Computed properties of LaZrNi4Ga2 (P-6m2)

The starting structure is a calculated one from the Open Quantum Materials Database.

Method
The geometry is from r2SCAN (our DFT code, 500 eV cutoff) under symmetry constraints. Single-point runs followed with PBEsol+SOC (VASP). Values from PBEsol (our DFT code) and the machine-learned potential PET-OMat-S follow a separate relaxation.

Computing times, on virtual CPUs of a shared AMD EPYC server
Method | k-points | One run
r2SCAN (our DFT code) | 11×11×5 | 65 s on 1 CPU
r2SCAN (VASP) | 11×11×5 | not given
PBEsol (our DFT code) | 11×11×5 | 53 s on 1 CPU
PBEsol+SOC (VASP) | 11×11×5 | not given
r2SCAN (our DFT code, second run) | 11×11×5 | 41 s on 1 CPU
HSEsol (our DFT code) | 10×10×5 | 60 s on 8 CPUs
HSE06 (our DFT code) | 10×10×5 | 66 s on 12 CPUs
PET-OMat-S | n/a | under 1 s on 1 CPU
One run is the wall time to compute the 8-atom cell from scratch, at fixed geometry with those k-points, plus any analysis of its bands, orbitals and charges, which differs between methods.

The properties listed below are for a state with no moment on Ni. The density of states is a broadened average over interpolated bands, and can be 20% or more from the value at the Fermi level itself.

Structure
The crystal is hexagonal (P-6m2). Its primitive cell in fractional coordinates:
a, b, c = 4.123, 4.123, 8.779 Å; α, β, γ = 90°, 90°, 120°
Ni 0 0 0.3454
Ni 0 0 0.6546
Ni 0.3333 0.6667 0.2098
Ni 0.3333 0.6667 0.7902
Ga 0.6667 0.3333 0.2758
Ga 0.6667 0.3333 0.7242
Zr 0.3333 0.6667 0.5
La 0 0 0

Properties
Property | Method and value
Formation energy (eV/atom) | r2SCAN gives −0.513, PBEsol gives −0.532, PET-OMat-S gives −0.526
Bulk modulus (GPa) | PBEsol gives 118, PET-OMat-S gives 104
Density of states within 0.4 eV of E_F (states/eV per atom) | r2SCAN gives 0.66, PBEsol gives 0.69, PBEsol+SOC gives 0.72
Shear modulus (GPa) | PBEsol gives 39, PET-OMat-S gives 38

Stability
At 0 K, PBEsol finds no imaginary vibration at the zone centre, though the hybrid HSE06 in our DFT code finds a vibration that is very soft or unstable.